Monoclinic CsTlIn2Cl4 from first principles

CsTlIn2Cl4 was modelled from CsTlIn2I4 (P2/m) by replacing I by Cl.

How was it computed?
We optimised the atoms and lattice with plane-wave r2SCAN in our DFT code, keeping the symmetry. We then ran the hybrid HSE06 (our DFT code) on the result. For comparison we relaxed it with PBEsol (our DFT code).

Computing times, on virtual CPUs of a shared AMD EPYC server
Method | k-points | One run
r2SCAN (our DFT code) | 3×5×3 | 43 s on 1 CPU
PBEsol (our DFT code) | 3×5×3 | 22 s on 1 CPU
MS2 (GPAW) | 3×5×3 | not given
LMBJ (VASP) | 3×5×3 | not given
HSE06 (our DFT code) | 2×3×2 | 48 s on 1 CPU
One run is the wall time to compute the 8-atom cell from scratch, at fixed geometry with those k-points, plus any analysis of its bands, orbitals and charges, which differs between methods.

A machine-learned potential finds that this structure, once disturbed, distorts and gains at least 9 meV per atom. Spin-orbit coupling is left out of the properties listed below, though the crystal holds Tl.

What does the calculation predict?
Method | Band gap (eV) | Formation energy (eV/atom) | Volume per atom (Å³) | Bulk modulus (GPa)
r2SCAN | 2.51 | −1.292 | 35.27 | n/a
HSE06 | 3.05 | n/a | n/a | n/a
PBEsol | 2.06 | −1.112 | 33.54 | 21

In r2SCAN the gap is indirect; the valence edge is mainly In s and Cl p; the conduction edge is mainly In p and Tl p. BLYP in the program VASP disagrees on the volume per atom, giving 39.16 Å³. The hybrid MN12-SX in the program VASP has no result, as it failed a test of convergence.

What is known of its stability?
At 0 K, r2SCAN finds it unstable, with imaginary vibration at the zone centre (down to 74i cm⁻¹).

Where are the atoms?
The crystal is monoclinic (P2/m). Its primitive cell in extended XYZ format, in Å:
8
Lattice="0 -2.6732 -7.5419 -4.6567 0 0 0 8.0432 0.0226" pbc="T T T"
In -2.328 -1.337 -3.771
In 0 2.685 -3.76
Cl 0 5.294 -1.932
Cl 0 0.076 -5.587
Cl -2.328 1.419 -2.006
Cl -2.328 3.951 -5.514
Cs 0 0 0
Tl -2.328 4.022 0.011